Crystal record: Ga4Se3S (R3m)

The starting structure is that of GaSe (R3m), with 1/4 of the Se replaced by S in one ordered arrangement.

Method
Structure relaxed by PBE+D3(BJ) in the program VASP. Also run on that structure: G0W0@PBE (VASP). Relaxed separately: the machine-learned potential PET-OMat-S+D3(BJ).

Computing times, on virtual CPUs of a shared server
Method | k-points | One run
PBE+D3(BJ) (VASP) | 7×7×7 | 3.4 min on 2 CPUs
r2SCAN (VASP) | 7×7×7 | 21 min on 2 CPUs
G0W0@PBE (VASP) | 3×3×3 | 29 min on 16 CPUs
PET-OMat-S+D3(BJ) | n/a | under 1 s on 1 CPU
One run is the wall time to compute the 8-atom cell from scratch, at fixed geometry with those k-points, plus any analysis of its bands, orbitals and charges, which differs between methods.

The G0W0@PBE gap is rough, as its k-mesh is coarse. The formation energy's elemental references include the S8 molecule.

Structure
The crystal is trigonal (R3m). Its primitive cell in fractional coordinates:
a, b, c = 3.729, 3.729, 15.846 Å; α, β, γ = 96.76°, 96.76°, 60°
S 0.3829 0.3829 0.1487
Ga 0.0278 0.0278 0.0834
Ga 0.4733 0.4733 0.42
Ga 0.5252 0.5252 0.5755
Ga 0.9759 0.9759 0.9276
Se 0.2838 0.2838 0.8513
Se 0.884 0.884 0.6519
Se 0.7812 0.7812 0.3437

Properties
Property | Method and value
Band gap (eV) | PBE+D3(BJ) gives 0.92, G0W0@PBE gives 1.80
Formation energy (eV/atom) | PBE+D3(BJ) gives −0.590, PET-OMat-S+D3(BJ) gives −0.591
Volume per atom (Å³) | PBE+D3(BJ) gives 23.63, PET-OMat-S+D3(BJ) gives 23.69
Bulk modulus (GPa) | PET-OMat-S+D3(BJ) gives 32
Harmonic-mean electron mass (m_e) | PBE+D3(BJ) gives 0.136
Harmonic-mean hole mass (m_e) | PBE+D3(BJ) gives 0.26

In PBE+D3(BJ) the gap is direct; the valence edge is mainly Se p and S p.

Stability
At 0 K, local-orbital BLYP+D3(BJ) in the program SIESTA finds no imaginary vibration at the zone centre.